Relaxed structures: PtIn2

In PtIn2, one Pt atom in 8 was replaced by Na or Cr. All runs used one cell of 24 atoms, in which the atoms and the lattice relaxed.

Na substituting for Pt in PtIn2 (Fm-3m), 1 in 8, relaxed in r2SCAN:
{"group": "Fm-3m", "cell": {"a": 12.954}, "sites": [["In", "32f", 0.1229, 0.1229, 0.3771], ["In", "32f", 0.1335, 0.1335, 0.1335], ["Na", "4a", 0, 0, 0], ["Pt", "4b", 0, 0, 0.5], ["Pt", "24d", 0, 0.25, 0.25]]}

Na substituting for Pt in PtIn2 (Fm-3m), 1 in 8, relaxed in PBEsol:
{"group": "Fm-3m", "cell": {"a": 12.886}, "sites": [["In", "32f", 0.123, 0.123, 0.377], ["In", "32f", 0.1333, 0.1333, 0.1333], ["Na", "4a", 0, 0, 0], ["Pt", "4b", 0, 0, 0.5], ["Pt", "24d", 0, 0.25, 0.25]]}

Na substituting for Pt in PtIn2 (Fm-3m), 1 in 8, relaxed in r2SCAN+rVV10:
{"group": "Fm-3m", "cell": {"a": 12.889}, "sites": [["In", "32f", 0.1231, 0.1231, 0.3769], ["In", "32f", 0.1328, 0.1328, 0.1328], ["Na", "4a", 0, 0, 0], ["Pt", "4b", 0, 0, 0.5], ["Pt", "24d", 0, 0.25, 0.25]]}

Cr substituting for Pt in PtIn2 (Fm-3m), 1 in 8, spin-polarized, relaxed in r2SCAN:
{"group": "Fm-3m", "cell": {"a": 12.859}, "sites": [["Cr", "4a", 0, 0, 0], ["In", "32f", 0.1247, 0.1247, 0.3753], ["In", "32f", 0.1267, 0.1267, 0.1267], ["Pt", "4b", 0, 0, 0.5], ["Pt", "24d", 0, 0.25, 0.25]]}

Cr substituting for Pt in PtIn2 (Fm-3m), 1 in 8, spin-polarized, relaxed in PBEsol:
{"group": "Fm-3m", "cell": {"a": 12.771}, "sites": [["Cr", "4a", 0, 0, 0], ["In", "32f", 0.125, 0.125, 0.375], ["In", "32f", 0.1253, 0.1253, 0.1253], ["Pt", "4b", 0, 0, 0.5], ["Pt", "24d", 0, 0.25, 0.25]]}

Cr substituting for Pt in PtIn2 (Fm-3m), 1 in 8, spin-polarized, relaxed in r2SCAN+rVV10:
{"group": "Fm-3m", "cell": {"a": 12.802}, "sites": [["Cr", "4a", 0, 0, 0], ["In", "32f", 0.1247, 0.1247, 0.3753], ["In", "32f", 0.1266, 0.1266, 0.1266], ["Pt", "4b", 0, 0, 0.5], ["Pt", "24d", 0, 0.25, 0.25]]}
